Relaxed structures: NaSnP

In NaSnP, every Na atom was replaced by K or Rb. Each began in the structure of NaSnP, and the atoms and the lattice relaxed within its symmetry.

NaSnP (P3m1), relaxed in r2SCAN (VASP):
{"group": "P3m1", "cell": {"a": 3.89, "c": 5.875}, "sites": [["Na", "1a", 0, 0, 0.9997], ["P", "1c", "2/3", "1/3", 0.6786], ["Sn", "1b", "1/3", "2/3", 0.4541]]}

NaSnP (P3m1), relaxed in PBEsol (Quantum ESPRESSO):
{"group": "P3m1", "cell": {"a": 3.855, "c": 5.887}, "sites": [["Na", "1a", 0, 0, 0.0024], ["P", "1c", "2/3", "1/3", 0.6778], ["Sn", "1b", "1/3", "2/3", 0.452]]}

NaSnP (P3m1), relaxed in LAK (VASP):
{"group": "P3m1", "cell": {"a": 3.947, "c": 5.906}, "sites": [["Na", "1a", 0, 0, 0.994], ["P", "1c", "2/3", "1/3", 0.681], ["Sn", "1b", "1/3", "2/3", 0.4572]]}

KSnP (P3m1), relaxed in PBEsol (Quantum ESPRESSO):
{"group": "P3m1", "cell": {"a": 3.962, "c": 6.381}, "sites": [["K", "1a", 0, 0, 0.0066], ["P", "1c", "2/3", "1/3", 0.6633], ["Sn", "1b", "1/3", "2/3", 0.4625]]}

RbSnP (P3m1), relaxed in PBEsol (Quantum ESPRESSO):
{"group": "P3m1", "cell": {"a": 4.009, "c": 6.611}, "sites": [["P", "1c", "2/3", "1/3", 0.6576], ["Rb", "1a", 0, 0, 0.0081], ["Sn", "1b", "1/3", "2/3", 0.4666]]}

RbSnP (P3m1), relaxed in LAK (VASP):
{"group": "P3m1", "cell": {"a": 4.102, "c": 6.758}, "sites": [["P", "1c", "2/3", "1/3", 0.655], ["Rb", "1a", 0, 0, 0.0072], ["Sn", "1b", "1/3", "2/3", 0.4702]]}
